KPbSeI (R3m)

This crystal was derived from NaPbSeI (R3m) by replacing Na by K.

Method
Structure relaxed by r2SCAN in the program VASP. Also run on that structure: the hybrid HSE06 (VASP).

Computing times, on virtual CPUs of a shared Intel Xeon server
Method | k-points | One run
r2SCAN (VASP) | 7×7×7 | 2.8 min on 1 CPU
r2SCAN+SOC (VASP) | 7×7×7 | 24 min on 1 CPU
rMS-RPBEl (VASP) | 7×7×7 | 4.2 min on 1 CPU
HSE06 (VASP) | 4×4×4 | 3.7 min on 4 CPUs
PBE0 (VASP) | 4×4×4 | 3.3 min on 4 CPUs
One run is the wall time to compute the 4-atom cell from scratch, at fixed geometry with those k-points, plus any analysis of its bands, orbitals and charges, which differs between methods.

Spin-orbit coupling is left out of the properties listed below, though the crystal holds I and Pb. The formation energy's elemental references include the I2 molecule. For the thermal conductivity, force constants were fitted to randomly displaced supercells, with k-meshes of their own, for the phonons' Boltzmann equation with three-phonon, four-phonon and isotope scattering. The crystal is perfect, ordered and at its 0 K volume, and conduction and scattering by electrons are left out. With r2SCAN or PBEsol, half of about 90 measured crystals came within a fifth and nine in ten within a factor of 2, not counting the softest and most anharmonic, for which no value is given. Heat that tunnels between modes is added, by Wigner's formula. Where no program gave Born charges under r2SCAN, PBEsol's were used, which in eleven tests changed a value by up to 4%. A learned potential lacks long-range dipole forces, and is typically 10 to 25% from DFT.

Properties
Band gap (eV): r2SCAN gives 2.48, HSE06 gives 2.79
Formation energy (eV/atom): r2SCAN gives −1.183
Volume per atom (Å³): r2SCAN gives 36.08
Mean lattice thermal conductivity at 300 K (W/(m K)): r2SCAN gives 1.14

In r2SCAN the gap is indirect; the valence edge is mainly Se p.

Stability
At 0 K, r2SCAN finds no imaginary vibration at the zone centre.

Structure
data_KPbSeI
_symmetry_space_group_name_H-M 'R3m'
_symmetry_Int_Tables_number 160
_cell_length_a 4.51
_cell_length_b 4.51
_cell_length_c 24.576
_cell_angle_alpha 90
_cell_angle_beta 90
_cell_angle_gamma 120
loop_
_atom_site_label
_atom_site_fract_x
_atom_site_fract_y
_atom_site_fract_z
K1 0 0 0.9998
Se1 0 0 0.7512
I1 0 0 0.2389
Pb1 0 0 0.477